Relaxed structures: La2SeH4

In La2SeH4, every La atom was replaced by Y, Ce or Pr. Each began in the structure of La2SeH4, and the atoms and the lattice relaxed within its symmetry.

La2SeH4 (R-3m), relaxed in PBEsol (VASP):
{"group": "R-3m", "cell": {"a": 4.005, "c": 22.284}, "sites": [["H", "6c", 0, 0, 0.1352], ["H", "6c", 0, 0, 0.4336], ["La", "6c", 0, 0, 0.2434], ["Se", "3a", 0, 0, 0]]}

La2SeH4 (R-3m), relaxed in r2SCAN (VASP):
{"group": "R-3m", "cell": {"a": 4.05, "c": 22.717}, "sites": [["H", "6c", 0, 0, 0.1362], ["H", "6c", 0, 0, 0.4329], ["La", "6c", 0, 0, 0.2431], ["Se", "3a", 0, 0, 0]]}

La2SeH4 (R-3m), relaxed in vdW-DF-C09 (SIESTA):
{"group": "R-3m", "cell": {"a": 4.02, "c": 22.455}, "sites": [["H", "6c", 0, 0, 0.1357], ["H", "6c", 0, 0, 0.4342], ["La", "6c", 0, 0, 0.2429], ["Se", "3a", 0, 0, 0]]}

Y2SeH4 (R-3m), relaxed in vdW-DF-C09 (SIESTA):
{"group": "R-3m", "cell": {"a": 3.736, "c": 21.281}, "sites": [["H", "6c", 0, 0, 0.1373], ["H", "6c", 0, 0, 0.4347], ["Se", "3a", 0, 0, 0], ["Y", "6c", 0, 0, 0.241]]}

Ce2SeH4 (R-3m), spin-polarized, relaxed in r2SCAN (VASP):
{"group": "R-3m", "cell": {"a": 3.969, "c": 22.364}, "sites": [["Ce", "6c", 0, 0, 0.2426], ["H", "6c", 0, 0, 0.1367], ["H", "6c", 0, 0, 0.433], ["Se", "3a", 0, 0, 0]]}

Pr2SeH4 (R-3m), spin-polarized, relaxed in r2SCAN (VASP):
{"group": "R-3m", "cell": {"a": 3.934, "c": 22.223}, "sites": [["H", "6c", 0, 0, 0.1364], ["H", "6c", 0, 0, 0.4337], ["Pr", "6c", 0, 0, 0.2421], ["Se", "3a", 0, 0, 0]]}

Y2SeH4 (R-3m), held on the lattice of La2SeH4, relaxed in PBEsol (VASP):
{"group": "R-3m", "cell": {"a": 4.005, "c": 22.285}, "sites": [["H", "6c", 0, 0, 0.1384], ["H", "6c", 0, 0, 0.4312], ["Se", "3a", 0, 0, 0], ["Y", "6c", 0, 0, 0.2418]]}

Y2SeH4 (R-3m), held on the lattice of La2SeH4, relaxed in r2SCAN (VASP):
{"group": "R-3m", "cell": {"a": 4.05, "c": 22.715}, "sites": [["H", "6c", 0, 0, 0.1396], ["H", "6c", 0, 0, 0.4312], ["Se", "3a", 0, 0, 0], ["Y", "6c", 0, 0, 0.2415]]}
